Crystal record: CdSnSeTe (Ima2)

The starting structure is that of InTe (I4/mcm), with half of the Te replaced by Se and In replaced by equal parts of Cd and Sn in one ordered arrangement.

Method
VASP relaxed the cell in r2SCAN, with PBE PAW potentials (Se, Cd, Sn_d, Te), a 450 eV cutoff, Gaussian smearing of 0.02 eV. That geometry also served for the hybrid HSE06@PBE (GPAW). A copy was also relaxed with PBE (VASP).

Computing times, on virtual CPUs of a shared server
Method | k-points | One run
r2SCAN (VASP) | 5×5×5 | not given
r2SCAN (GPAW) | 5×5×5 | 7.1 min on 6 CPUs
PBE (VASP) | 5×5×5 | not given
revTPSS (VASP) | 5×5×5 | not given
HSE06@PBE (GPAW) | 3×3×3 | 4.5 min on 2 CPUs
One run is the wall time to compute the 8-atom cell from scratch, at fixed geometry with those k-points, plus any analysis of its bands, orbitals and charges, which differs between methods.

A machine-learned potential finds that this structure, once disturbed, distorts and gains at least 68 meV per atom. The HSE06@PBE k-mesh misses a band edge, which was reached by a step of 0.47 eV along the r2SCAN bands. Spin-orbit coupling is left out of the properties listed below, though the crystal holds Te.

Structure
The crystal is orthorhombic (Ima2). Its primitive cell in fractional coordinates:
a, b, c = 6.763, 6.763, 6.763 Å; α, β, γ = 116.24°, 109.95°, 102.52°
Se 0.2008 0.6481 0.0527
Se 0.5953 0.1481 0.9473
Cd 0.2495 0.7495 0.5
Cd 0.2495 0.2495 0
Sn 0.8135 0.3135 0.5
Sn 0.8135 0.8135 0
Te 0.8399 0.7889 0.551
Te 0.238 0.2889 0.449

Properties
Property | r2SCAN | HSE06@PBE | PBE
Band gap (eV) | 0.35 | 0.57 | 0.13
Formation energy (eV/atom) | −0.342 | n/a | −0.294
Volume per atom (Å³) | 29.34 | n/a | 29.48
Harmonic-mean electron mass (m_e) | 0.344 | n/a | n/a

In r2SCAN the gap is indirect; the valence edge is mainly Te p, Sn s and Se p. Local-orbital LDA in the program CP2K disagrees on the volume per atom, giving 26.40 Å³.

Stability
At 0 K, the machine-learned potential SevenNet-0 finds it unstable, with imaginary vibration at the zone centre (down to 32i cm⁻¹).